Relaxed structures: In5AlAs6

One point defect at a time was put into In5AlAs6: As vacancy (site 1 of 3); As vacancy (site 3 of 3); In vacancy (site 1 of 2). The perfect cell has 36 atoms. Its lattice was held, and the atoms relaxed.

In5AlAs6 (P31m), relaxed in r2SCAN+D3(BJ)-ATM:
{"group": "P31m", "cell": {"a": 7.342, "c": 6.97}, "sites": [["Al", "1a", 0, 0, 0.9991], ["As", "1a", 0, 0, 0.3522], ["As", "2b", "1/3", "2/3", 0.3783], ["As", "3c", 0, 0.6844, 0.8801], ["In", "2b", "1/3", "2/3", 0.0002], ["In", "3c", 0, 0.6726, 0.5015]]}

A neutral As vacancy (site 1 of 3) in In5AlAs6 (P31m), 36-atom cell, relaxed in r2SCAN:
35
Lattice="3.6853 -6.3831 -6.9957 -7.3706 0 -6.9957 3.6853 6.3831 -6.9957" pbc="T T T"
As 0.005 0 -18.506
As -2.512 -4.308 -14.871
As -2.329 0 -14.883
As -2.512 4.308 -14.871
As 1.169 -2.017 -14.824
As 1.169 2.017 -14.824
Al -0.012 0 -14.035
In 0.032 -4.252 -13.902
In 0.032 4.252 -13.902
As -0.032 0 -11.562
As 3.694 -2.11 -11.523
As 3.694 2.11 -11.523
As -3.719 -2.101 -11.355
As -3.719 2.101 -11.355
As 0.027 -4.31 -11.237
As 0.027 4.31 -11.237
In -2.491 -4.241 -10.478
In 1.232 -2.063 -10.532
In -2.421 0 -10.472
In 4.892 0 -10.536
In 1.232 2.063 -10.532
In -2.491 4.241 -10.478
As 1.15 -1.964 -7.855
As 1.15 1.964 -7.855
As -2.357 0 -7.821
In 0.136 -4.407 -7.27
In 0.136 4.407 -7.27
In 3.653 -2.086 -6.997
In 3.653 2.086 -6.997
Al -6.946 0 -6.888
Al -0.079 0 -6.892
As -0.233 0 -4.369
In 1.152 -2.085 -3.567
In 1.152 2.085 -3.567
In -2.572 0 -2.842

A neutral As vacancy (site 1 of 3) in In5AlAs6 (P31m), 36-atom cell, relaxed in PBEsol:
35
Lattice="3.6737 -6.363 -6.9744 -7.3474 0 -6.9744 3.6737 6.363 -6.9744" pbc="T T T"
As 0.003 0 -18.454
As -2.5 -4.286 -14.833
As 1.171 -2.02 -14.778
As -2.327 0 -14.843
As 1.171 2.02 -14.778
As -2.5 4.286 -14.833
Al -0.01 0 -13.997
In 0.027 -4.247 -13.847
In 0.027 4.247 -13.847
As 3.682 -2.102 -11.501
As -0.034 0 -11.524
As 3.682 2.102 -11.501
As -3.703 -2.095 -11.326
As -3.703 2.095 -11.326
As 0.042 -4.315 -11.185
As 0.042 4.315 -11.185
In -2.478 -4.23 -10.45
In 1.229 -2.057 -10.503
In 4.879 0 -10.508
In 1.229 2.057 -10.503
In -2.478 4.23 -10.45
In -2.416 0 -10.439
As 1.147 -1.961 -7.833
As -2.356 0 -7.797
As 1.147 1.961 -7.833
In 0.14 -4.399 -7.253
In 0.14 4.399 -7.253
In 3.643 -2.08 -6.982
In 3.643 2.08 -6.982
Al -6.992 0 -6.902
Al -0.083 0 -6.858
As -0.245 0 -4.336
In 1.151 -2.082 -3.561
In 1.151 2.082 -3.561
In -2.545 0 -2.777

A neutral As vacancy (site 1 of 3) in In5AlAs6 (P31m), 36-atom cell, relaxed in r2SCAN+D3(BJ)-ATM:
35
Lattice="3.6708 -6.3579 -6.9696 -7.3415 0 -6.9696 3.6708 6.3579 -6.9696" pbc="T T T"
As 0.002 0 -18.441
As -2.503 -4.289 -14.818
As 1.17 -2.011 -14.767
As -2.317 0 -14.83
As 1.17 2.011 -14.767
As -2.503 4.289 -14.818
Al -0.009 0 -13.984
In 0.03 -4.235 -13.846
In 0.03 4.235 -13.846
As 3.679 -2.1 -11.488
As -0.034 0 -11.521
As 3.679 2.1 -11.488
As -3.704 -2.092 -11.315
As -3.704 2.092 -11.315
As 0.032 -4.301 -11.19
As 0.032 4.301 -11.19
In 1.226 -2.055 -10.494
In 4.872 0 -10.498
In 1.226 2.055 -10.494
In -2.481 -4.225 -10.439
In -2.412 0 -10.431
In -2.481 4.225 -10.439
As 1.143 -1.953 -7.825
As -2.351 0 -7.791
As 1.143 1.953 -7.825
In 0.146 -4.395 -7.249
In 0.146 4.395 -7.249
In 3.639 -2.076 -6.973
In 3.639 2.076 -6.973
Al -6.937 0 -6.872
Al -0.084 0 -6.859
As -0.239 0 -4.345
In 1.146 -2.079 -3.556
In 1.146 2.079 -3.556
In -2.556 0 -2.802

A neutral As vacancy (site 3 of 3) in In5AlAs6 (P31m), 36-atom cell, spin-polarized, relaxed in r2SCAN:
{"group": "R3m", "cell": {"a": 12.766, "c": 20.987}, "sites": [["Al", "3a", 0, 0, 0.0262], ["Al", "3a", 0, 0, 0.3338], ["Al", "3a", 0, 0, 0.6613], ["As", "3a", 0, 0, 0.2156], ["As", "3a", 0, 0, 0.5447], ["As", "9b", 0.2076, 0.1038, 0.7052], ["As", "9b", 0.2108, 0.1054, 0.3727], ["As", "9b", 0.2156, 0.1078, 0.0411], ["As", "18c", 0.0114, 0.34, 0.5387], ["In", "9b", 0.1789, 0.0895, 0.8332], ["In", "9b", 0.2209, 0.1104, 0.4989], ["In", "9b", 0.2222, 0.4444, 0.8365], ["In", "18c", 0.0011, 0.3358, 0.998]]}

A neutral As vacancy (site 3 of 3) in In5AlAs6 (P31m), 36-atom cell, spin-polarized, relaxed in PBEsol:
{"group": "R3m", "cell": {"a": 12.726, "c": 20.923}, "sites": [["Al", "3a", 0, 0, 0.0248], ["Al", "3a", 0, 0, 0.3338], ["Al", "3a", 0, 0, 0.6612], ["As", "3a", 0, 0, 0.2153], ["As", "3a", 0, 0, 0.5444], ["As", "9b", 0.2078, 0.1039, 0.7057], ["As", "9b", 0.2114, 0.1057, 0.3726], ["As", "9b", 0.2166, 0.1083, 0.0412], ["As", "18c", 0.0123, 0.3404, 0.5387], ["In", "9b", 0.177, 0.0885, 0.8336], ["In", "9b", 0.2212, 0.1106, 0.4988], ["In", "9b", 0.2222, 0.4443, 0.8365], ["In", "18c", 0.0009, 0.3358, 0.998]]}

A neutral As vacancy (site 3 of 3) in In5AlAs6 (P31m), 36-atom cell, spin-polarized, relaxed in r2SCAN+D3(BJ)-ATM:
{"group": "R3m", "cell": {"a": 12.716, "c": 20.909}, "sites": [["Al", "3a", 0, 0, 0.0252], ["Al", "3a", 0, 0, 0.3338], ["Al", "3a", 0, 0, 0.6614], ["As", "3a", 0, 0, 0.2156], ["As", "3a", 0, 0, 0.5448], ["As", "9b", 0.2075, 0.1038, 0.7056], ["As", "9b", 0.2108, 0.1054, 0.3726], ["As", "9b", 0.2156, 0.1078, 0.0409], ["As", "18c", 0.0117, 0.3401, 0.5387], ["In", "9b", 0.1778, 0.0889, 0.8337], ["In", "9b", 0.2209, 0.1104, 0.4989], ["In", "9b", 0.2221, 0.1111, 0.1696], ["In", "18c", 0.001, 0.336, 0.998]]}

A neutral In vacancy (site 1 of 2) in In5AlAs6 (P31m), 36-atom cell, spin-polarized, relaxed in r2SCAN:
35
Lattice="3.6853 -6.3831 -6.9957 -7.3706 0 -6.9957 3.6853 6.3831 -6.9957" pbc="T T T"
As -0.01 0 -18.521
As 5.054 0 -15.1
As -2.521 -4.382 -14.822
As 1.182 -2.023 -14.817
As -2.332 0 -14.808
As 1.182 2.023 -14.817
As -2.521 4.382 -14.822
In 3.748 -2.027 -14.016
Al 0.008 0 -14.003
Al 7.279 0 -14.022
In 3.748 2.027 -14.016
In 0.006 -4.263 -13.925
In 0.006 4.263 -13.925
As 0.005 0 -11.516
As 0.122 -4.473 -11.288
As -3.695 -2.139 -11.347
As 3.681 -2.119 -11.347
As -3.695 2.139 -11.347
As 3.681 2.119 -11.347
As 0.122 4.473 -11.288
In -2.406 -4.319 -10.486
In 1.188 -2.172 -10.488
In -2.424 0 -10.497
In 4.956 0 -10.451
In 1.188 2.172 -10.488
In -2.406 4.319 -10.486
As -2.335 0 -7.853
As 1.148 -2.033 -7.826
As 1.148 2.033 -7.826
In 3.675 -2.141 -7.005
Al -0.011 0 -6.973
In 3.675 2.141 -7.005
As -0.204 0 -4.496
In 1.141 -2.049 -3.493
In 1.141 2.049 -3.493

A neutral In vacancy (site 1 of 2) in In5AlAs6 (P31m), 36-atom cell, spin-polarized, relaxed in PBEsol:
35
Lattice="3.6737 -6.363 -6.9744 -7.3474 0 -6.9744 3.6737 6.363 -6.9744" pbc="T T T"
As -0.01 0 -18.468
As 5.029 0 -15.139
As -2.503 -4.368 -14.776
As 1.182 -2.029 -14.772
As -2.328 0 -14.758
As 1.182 2.029 -14.772
As -2.503 4.368 -14.776
In 3.745 -2.008 -13.982
Al 0.018 0 -13.963
Al 7.238 0 -13.993
In 3.745 2.008 -13.982
In 0.014 -4.259 -13.854
In 0.014 4.259 -13.854
As 0.011 0 -11.475
As -3.686 -2.137 -11.316
As 3.666 -2.113 -11.319
As -3.686 2.137 -11.316
As 3.666 2.113 -11.319
As 0.174 -4.551 -11.216
As 0.174 4.551 -11.216
In -2.379 -4.304 -10.461
In 1.171 -2.187 -10.464
In -2.42 0 -10.476
In 1.171 2.187 -10.464
In -2.379 4.304 -10.461
In 4.939 0 -10.41
As 1.142 -2.029 -7.804
As -2.334 0 -7.837
As 1.142 2.029 -7.804
In 3.66 -2.14 -6.989
In 3.66 2.14 -6.989
Al -0.025 0 -6.93
As -0.3 0 -4.443
In 1.13 -2.031 -3.488
In 1.13 2.031 -3.488

A neutral In vacancy (site 1 of 2) in In5AlAs6 (P31m), 36-atom cell, spin-polarized, relaxed in r2SCAN+D3(BJ)-ATM:
35
Lattice="3.6708 -6.3579 -6.9696 -7.3415 0 -6.9696 3.6708 6.3579 -6.9696" pbc="T T T"
As -0.011 0 -18.456
As 5.035 0 -15.067
As -2.507 -4.365 -14.766
As 1.177 -2.017 -14.761
As -2.322 0 -14.752
As 1.177 2.017 -14.761
As -2.507 4.365 -14.766
In 3.735 -2.015 -13.968
Al 0.01 0 -13.951
Al 7.249 0 -13.974
In 3.735 2.015 -13.968
In 0.01 -4.25 -13.865
In 0.01 4.25 -13.865
As 0.008 0 -11.473
As -3.681 -2.132 -11.305
As 3.665 -2.111 -11.308
As -3.681 2.132 -11.305
As 3.665 2.111 -11.308
As 0.138 -4.484 -11.233
As 0.138 4.484 -11.233
In -2.414 0 -10.461
In -2.392 -4.303 -10.449
In 1.179 -2.17 -10.45
In 4.936 0 -10.409
In 1.179 2.17 -10.45
In -2.392 4.303 -10.449
As 1.142 -2.023 -7.796
As -2.326 0 -7.828
As 1.142 2.023 -7.796
In 3.66 -2.134 -6.981
In 3.66 2.134 -6.981
Al -0.017 0 -6.939
As -0.235 0 -4.468
In 1.133 -2.037 -3.481
In 1.133 2.037 -3.481
